Orthorhombic BaLaNi2Ru2Ge4 from first principles

This crystal was modelled from CaNiRuGe2 (I-4m2) by replacing 50% of the Ca by Ba in an ordered pattern, then replacing Ca by La.

How was it computed?
The DFT code relaxed the cell in r2SCAN, with the DFT code's soft PAW datasets, plane waves to 500 eV, Gaussian smearing of 0.1 eV. A copy was also relaxed with the hybrid HSE06 and PBEsol.

Computing times, on virtual CPUs of a shared AMD EPYC server
Method | k-points | One run
r2SCAN | 6×7×7 | 3.2 min on 1 CPU
PBEsol | 6×7×7 | 2.1 min on 1 CPU
r2SCAN (second run) | 6×7×7 | 1.9 min on 1 CPU
HSE06 | 6×7×7 | 99 s on 12 CPUs
One run is the wall time to compute the 10-atom cell from scratch, at fixed geometry with those k-points, plus any analysis of its bands, orbitals and charges, which differs between methods.

The properties listed below are for a state with no moment on Ni. HSE06 tends to make a metal's bands too wide and its moments too large, so a GGA is often nearer to measurement. The density of states is a broadened average over interpolated bands, and can be 20% or more from the value at the Fermi level itself.

Where are the atoms?
The crystal is orthorhombic (C222). Its primitive cell in POSCAR format:
BaLaNi2Ru2Ge4
1.0
-4.095 4.095 0
-4.0894 -4.0894 0
2.0447 2.0447 5.7547
Ba La Ni Ge Ru
1 1 2 4 2
Direct
0 0 0
0.5 0.5 0
0.747 0 0.5
0.253 0.5 0.5
0 0.3572 0.7143
0.5 0.8613 0.7226
0.5 0.1387 0.2774
0 0.6428 0.2857
0.7457 0.5 0.5
0.2543 0 0.5

What is known of its stability?
At 0 K, r2SCAN finds no imaginary vibration at the zone centre.

What does the calculation predict?
Property | r2SCAN | HSE06 | PBEsol
Formation energy (eV/atom) | −0.555 | −0.592 | −0.538
Volume per atom (Å³) | 19.27 | 18.96 | 18.49
Bulk modulus (GPa) | n/a | n/a | 94
Density of states at E_F (states/eV per atom) | 0.54 | 0.37 | 0.61
Shear modulus (GPa) | n/a | n/a | 53
Debye temperature from elasticity (K) | n/a | n/a | 323

It has no band gap in r2SCAN. It has none in HSE06 either. The machine-learned potential MACE-MPA-0 disagrees on the shear modulus, giving 32 GPa.